Computed properties of Al2CTe (R-3m)

This crystal was derived from In2CTe (R-3m; itself made from InSb by substitution) by replacing In by Al.

GPAW relaxed the cell in PBE, with GPAW's PBE PAW data sets, plane waves to 550 eV, Gaussian smearing of 0.1 eV. A copy was also relaxed with the machine-learned potential PET-OMat-S.

Computing times, on virtual CPUs of a shared server
Method | k-points | One run
PBE (GPAW) | 12×12×12 | 4.2 min on 2 CPUs
PET-OMat-S | n/a | under 1 s on 1 CPU
One run is the wall time to compute the 4-atom cell from scratch, at fixed geometry with those k-points, plus any analysis of its bands, orbitals and charges, which differs between methods.

The density of states is a broadened average over interpolated bands, and can be 20% or more from the value at the Fermi level itself. The formation energy's elemental references include diamond-cubic C. The Fermi velocity is from interpolated bands, which at times puts it 10 to 20% too low.

data_Al2CTe
_symmetry_space_group_name_H-M 'R-3m'
_symmetry_Int_Tables_number 166
_cell_length_a 3.34
_cell_length_b 3.34
_cell_length_c 19.187
_cell_angle_alpha 90
_cell_angle_beta 90
_cell_angle_gamma 120
loop_
_atom_site_label
_atom_site_fract_x
_atom_site_fract_y
_atom_site_fract_z
C1 0 0 0.5
Al1 0 0 0.2199
Te1 0 0 0

Property | PBE | PET-OMat-S
Formation energy (eV/atom) | 0.105 | 0.094
Volume per atom (Å³) | 15.44 | 15.29
Bulk modulus (GPa) | n/a | 107
Density of states at E_F (states/eV per atom) | 0.25 | n/a
Mean Fermi velocity (10⁵ m/s) | 10.0 | n/a

It has no band gap in PBE.

At 0 K, PET-OMat-S finds a vibration that is very soft or unstable. In PBE it is unstable against its elements.